Relaxed structures: AuCu2Sn3

Films of AuCu2Sn3 with (10-10) faces were cut to different thicknesses. Each has the bulk's composition, and bare surfaces. The in-plane lattice was held at the bulk's, and all atoms relaxed.

The (10-10) surface of AuCu2Sn3 (P-3m1), 3.6 Å film, relaxed in r2SCAN:
12
Lattice="4.2132 0 0 0 15.5939 0 0 0 15.4198" pbc="T T F"
Sn 0 3.778 6.585
Sn 0 9.018 6.769
Sn 0 14.282 6.993
Cu 2.107 0 7.71
Cu 2.107 2.542 7.669
Au 2.107 5.15 7.697
Cu 2.107 7.797 7.71
Au 2.107 10.444 7.723
Cu 2.107 13.052 7.751
Sn 0 1.312 8.426
Sn 0 6.576 8.651
Sn 0 11.816 8.834

The (10-10) surface of AuCu2Sn3 (P-3m1), 3.6 Å film, relaxed in PBEsol:
12
Lattice="4.1911 0 0 0 15.4855 0 0 0 15.4198" pbc="T T F"
Sn 0 3.723 6.636
Sn 0 8.96 6.774
Sn 0 14.208 6.923
Cu 2.096 0 7.71
Cu 2.096 2.51 7.723
Au 2.096 5.108 7.706
Cu 2.096 7.743 7.71
Au 2.096 10.377 7.714
Cu 2.096 12.975 7.697
Sn 0 1.277 8.497
Sn 0 6.526 8.645
Sn 0 11.762 8.784

The (10-10) surface of AuCu2Sn3 (P-3m1), 7.3 Å film, relaxed in r2SCAN:
24
Lattice="4.2132 0 0 0 15.5939 0 0 0 19.0495" pbc="T T F"
Sn 0 8.98 6.646
Sn 0 3.709 6.735
Sn 0 14.388 6.879
Au 2.107 10.439 7.711
Cu 2.107 2.535 7.844
Au 2.107 5.16 7.785
Cu 2.107 7.822 7.766
Cu 2.107 13.131 7.824
Cu 2.107 15.587 7.877
Sn 0 1.296 8.744
Sn 0 11.84 8.736
Sn 0 6.621 8.78
Sn 2.107 3.754 10.313
Sn 2.107 8.973 10.27
Sn 2.107 14.298 10.306
Cu 0 0.007 11.173
Cu 0 2.463 11.226
Cu 0 13.059 11.206
Au 0 5.155 11.338
Cu 0 7.772 11.284
Au 0 10.434 11.265
Sn 2.107 1.206 12.171
Sn 2.107 11.885 12.315
Sn 2.107 6.614 12.403

The (10-10) surface of AuCu2Sn3 (P-3m1), 7.3 Å film, relaxed in PBEsol:
24
Lattice="4.1911 0 0 0 15.4855 0 0 0 19.0495" pbc="T T F"
Sn 0 3.673 6.725
Sn 0 8.915 6.665
Sn 0 14.296 6.885
Au 2.096 5.133 7.749
Au 2.096 10.373 7.713
Cu 2.096 2.509 7.821
Cu 2.096 7.757 7.761
Cu 2.096 13.027 7.804
Cu 2.096 0.005 7.855
Sn 0 1.289 8.789
Sn 0 6.556 8.817
Sn 0 11.76 8.788
Sn 2.096 8.93 10.232
Sn 2.096 3.726 10.261
Sn 2.096 14.197 10.261
Cu 0 2.459 11.245
Cu 0 12.977 11.229
Cu 0 15.48 11.194
Au 0 5.112 11.337
Cu 0 7.728 11.288
Au 0 10.352 11.301
Sn 2.096 1.19 12.165
Sn 2.096 11.813 12.324
Sn 2.096 6.57 12.385

The (10-10) surface of AuCu2Sn3 (P-3m1), 10.9 Å film, relaxed in r2SCAN:
36
Lattice="4.2132 0 0 0 15.5939 0 0 0 22.6792" pbc="T T F"
Sn 0 9.105 6.605
Sn 0 3.752 6.655
Sn 0 14.495 6.761
Cu 2.107 7.875 7.733
Cu 2.107 2.566 7.799
Au 2.107 5.213 7.791
Au 2.107 10.515 7.776
Cu 2.107 13.187 7.754
Cu 2.107 0.062 7.867
Sn 0 1.348 8.816
Sn 0 6.697 8.805
Sn 0 12.001 8.808
Sn 2.107 3.713 10.211
Sn 2.107 9.009 10.171
Sn 2.107 14.356 10.206
Cu 0 0 11.34
Cu 0 7.797 11.34
Au 0 10.452 11.324
Cu 0 13.123 11.328
Cu 0 2.471 11.351
Au 0 5.141 11.355
Sn 2.107 1.238 12.473
Sn 2.107 6.585 12.508
Sn 2.107 11.88 12.468
Sn 0 3.593 13.872
Sn 0 8.897 13.875
Sn 0 14.246 13.863
Cu 2.107 15.532 14.812
Cu 2.107 2.407 14.925
Au 2.107 5.079 14.903
Cu 2.107 7.719 14.947
Au 2.107 10.381 14.888
Cu 2.107 13.028 14.88
Sn 0 1.099 15.918
Sn 0 11.842 16.024
Sn 0 6.489 16.074

The (10-10) surface of AuCu2Sn3 (P-3m1), 10.9 Å film, relaxed in PBEsol:
36
Lattice="4.1911 0 0 0 15.4855 0 0 0 22.6792" pbc="T T F"
Sn 0 8.992 6.635
Sn 0 3.666 6.675
Sn 0 14.355 6.8
Cu 2.096 7.775 7.742
Cu 2.096 2.506 7.803
Au 2.096 5.149 7.76
Au 2.096 10.416 7.758
Cu 2.096 13.053 7.764
Cu 2.096 0.041 7.854
Sn 0 6.595 8.846
Sn 0 1.299 8.872
Sn 0 11.864 8.851
Sn 2.096 3.688 10.189
Sn 2.096 8.941 10.156
Sn 2.096 14.25 10.193
Cu 0 0 11.34
Au 0 5.11 11.35
Cu 0 7.743 11.34
Au 0 10.376 11.33
Cu 0 13.025 11.326
Cu 0 2.461 11.353
Sn 2.096 1.235 12.486
Sn 2.096 6.544 12.523
Sn 2.096 11.798 12.49
Sn 0 3.622 13.829
Sn 0 8.891 13.834
Sn 0 14.186 13.808
Cu 2.096 15.444 14.825
Cu 2.096 2.433 14.915
Au 2.096 5.069 14.921
Cu 2.096 7.71 14.937
Au 2.096 10.336 14.919
Cu 2.096 12.979 14.877
Sn 0 1.13 15.879
Sn 0 6.494 16.044
Sn 0 11.82 16.004
